Relaxed structures: Zr2AlAsTe2

The amount of Ge in Zr2AlAsTe2 was varied, by putting it in place of one As atom in cells of 48 and 24 atoms. In each cell the atoms and the lattice relaxed.

Zr2AlAsTe2 (P-4m2), relaxed in r2SCAN+rVV10 (VASP) (doubtful: it relaxed to a cell whose proportions differ from the given one's by over 8%):
{"group": "P-4m2", "cell": {"a": 3.768, "c": 9.609}, "sites": [["Al", "1c", 0.5, 0.5, 0.5], ["As", "1d", 0, 0, 0.5], ["Te", "2g", 0, 0.5, 0.8578], ["Zr", "2g", 0, 0.5, 0.2717]]}

Zr2AlAsTe2 (P-4m2), relaxed in rev-vdW-DF2 (CP2K):
{"group": "P-4m2", "cell": {"a": 3.89, "c": 8.83}, "sites": [["Al", "1c", 0.5, 0.5, 0.5], ["As", "1d", 0, 0, 0.5], ["Te", "2g", 0, 0.5, 0.8745], ["Zr", "2g", 0, 0.5, 0.253]]}

Ge substituting for As in Zr2AlAsTe2 (P-4m2), 12.5% Ge, relaxed in PBE+D3(BJ) (VASP):
{"group": "I-42m", "cell": {"a": 10.827, "c": 17.291}, "sites": [["Al", "8f", 0, 0.2459, 0], ["Al", "8g", 0, 0.2502, 0.5], ["As", "2b", 0, 0, 0.5], ["As", "4c", 0, 0.5, 0], ["As", "8i", 0.2498, 0.2498, 0.4998], ["Ge", "2a", 0, 0, 0], ["Te", "8i", 0.1248, 0.1248, 0.1891], ["Te", "8i", 0.1252, 0.1252, 0.689], ["Te", "16j", 0.1244, 0.3746, 0.3108], ["Zr", "8i", 0.1248, 0.1248, 0.3752], ["Zr", "8i", 0.1257, 0.1257, 0.8741], ["Zr", "16j", 0.1248, 0.3749, 0.1247]]}

Ge substituting for As in Zr2AlAsTe2 (P-4m2), 25% Ge, relaxed in PBE+D3(BJ) (VASP):
{"group": "I-4m2", "cell": {"a": 7.651, "c": 17.305}, "sites": [["Al", "8g", 0.2461, 0.2461, 0], ["As", "2b", 0, 0, 0.5], ["As", "4f", 0, 0.5, 0.5003], ["Ge", "2a", 0, 0, 0], ["Te", "8i", 0, 0.2494, 0.689], ["Te", "8i", 0, 0.2501, 0.189], ["Zr", "8i", 0, 0.2499, 0.3754], ["Zr", "8i", 0, 0.2507, 0.8742]]}

Ge substituting for As in Zr2AlAsTe2 (P-4m2), 25% Ge, relaxed in r2SCAN+rVV10 (VASP):
{"group": "I-4m2", "cell": {"a": 7.611, "c": 18.348}, "sites": [["Al", "8g", 0.2463, 0.2463, 0], ["As", "2b", 0, 0, 0.5], ["As", "4f", 0, 0.5, 0.5005], ["Ge", "2a", 0, 0, 0], ["Te", "8i", 0, 0.2491, 0.6839], ["Te", "8i", 0, 0.2508, 0.1832], ["Zr", "8i", 0, 0.2498, 0.3809], ["Zr", "8i", 0, 0.2501, 0.8794]]}

Ge substituting for As in Zr2AlAsTe2 (P-4m2), 25% Ge, relaxed in rev-vdW-DF2 (CP2K):
{"group": "I-4m2", "cell": {"a": 7.781, "c": 17.632}, "sites": [["Al", "8g", 0.2461, 0.2461, 0], ["As", "2b", 0, 0, 0.5], ["As", "4f", 0, 0.5, 0.5003], ["Ge", "2a", 0, 0, 0], ["Te", "8i", 0, 0.2494, 0.6873], ["Te", "8i", 0, 0.2501, 0.1873], ["Zr", "8i", 0, 0.25, 0.3764], ["Zr", "8i", 0, 0.2506, 0.8751]]}
